Relaxed structures: Mn3Ge

The crystal structure of Mn3Ge was changed from P63/mmc to Pm-3m or Fm-3m. The composition was held, and the atoms and the lattice relaxed within each structure's symmetry.

Mn3Ge (P63/mmc), spin-polarized, relaxed in AM05 (VASP):
{"group": "P6_3/mmc", "cell": {"a": 5.082, "c": 4.097}, "sites": [["Ge", "2c", "1/3", "2/3", 0.25], ["Mn", "6h", 0.1608, 0.3216, 0.75]]}

Mn3Ge (Pm-3m), spin-polarized, relaxed in AM05 (VASP):
{"group": "Pm-3m", "cell": {"a": 3.59}, "sites": [["Ge", "1a", 0, 0, 0], ["Mn", "3c", 0, 0.5, 0.5]]}

Mn3Ge (Fm-3m), spin-polarized, relaxed in PBE (GPAW) (doubtful):
{"group": "Fm-3m", "cell": {"a": 5.759}, "sites": [["Ge", "4a", 0, 0, 0], ["Mn", "4b", 0, 0, 0.5], ["Mn", "8c", 0.25, 0.25, 0.25]]}

Mn3Ge (Fm-3m), spin-polarized, relaxed in AM05 (VASP) (doubtful):
{"group": "Fm-3m", "cell": {"a": 5.668}, "sites": [["Ge", "4a", 0, 0, 0], ["Mn", "4b", 0, 0, 0.5], ["Mn", "8c", 0.25, 0.25, 0.25]]}
